MgZnGaAl2 (I4mm)

The starting structure is a calculated one from the Alexandria database (agm005015565).

We optimised the atoms and lattice with plane-wave r2SCAN in our DFT code, keeping the symmetry. For comparison we relaxed it with PBEsol (our DFT code).

Computing times, on virtual CPUs of a shared Intel Xeon server
Method | k-points | One run
r2SCAN (our DFT code) | 9×9×9 | 74 s on 1 CPU
PBEsol (our DFT code) | 9×9×9 | 51 s on 1 CPU
SCAN (GPAW) | 9×9×9 | not given
r2SCAN-L (VASP) | 9×9×9 | not given
HSE06 (our DFT code) | 7×7×7 | 2.4 min on 2 CPUs
One run is the wall time to compute the 5-atom cell from scratch, at fixed geometry with those k-points, plus any analysis of its bands, orbitals and charges, which differs between methods.

The plasma energy is the unscreened one, from the bands' slopes on the Fermi surface, which was sampled on a fine grid of its own, and not on the k-mesh. It is not the plasmon's energy, which is shifted by transitions between bands. Among metals that have been measured, Drude fits to optical data mostly come within 10% of such values for simple and noble metals. They are up to about 40% lower for transition metals and their compounds, and lower still for strongly correlated ones. The mean over directions is a root mean square, and can be far from the value in any one direction: here the values in the basal plane and along c differ by a factor of up to 1.7. The resistivity is only the part that phonons cause in a perfect, ordered crystal, by the Boltzmann equation with harmonic phonons and no thermal expansion. In tests, half of 74 compounds measured 1.1 to 2 times r2SCAN's value, or 1.2 to 2.1 times PBEsol's, in part from their defects. A quarter measured more, carbides often several times as much, and a few about a third less than was computed. The mean over directions is the inverse of the mean conductivity, and is near a polycrystal's value.

The crystal is tetragonal (I4mm). Its primitive cell in POSCAR format:
MgZnGaAl2
1.0
0 -3.9879 0
-3.9879 0 0
1.994 -1.994 -5.648
Mg Al Zn Ga
1 2 1 1
Direct
0.0001 0.9999 0.9999
0.7609 0.7391 0.4782
0.2609 0.2391 0.4782
0.403 0.597 0.194
0.6138 0.3862 0.7724

Property | Method and value
Formation energy (eV/atom) | r2SCAN gives −0.056, PBEsol gives −0.050
Volume per atom (Å³) | r2SCAN gives 17.96, PBEsol gives 17.90
Resistivity from phonons at 300 K (mean over directions), in μΩ cm | r2SCAN gives 9.2, PBEsol gives 8.5
Drude plasma energy (mean over directions), in eV | r2SCAN gives 6.72, PBEsol gives 6.76

It has no band gap in r2SCAN. It has none in HSE06 either.

At 0 K, r2SCAN finds no imaginary vibration in a supercell of 320 atoms.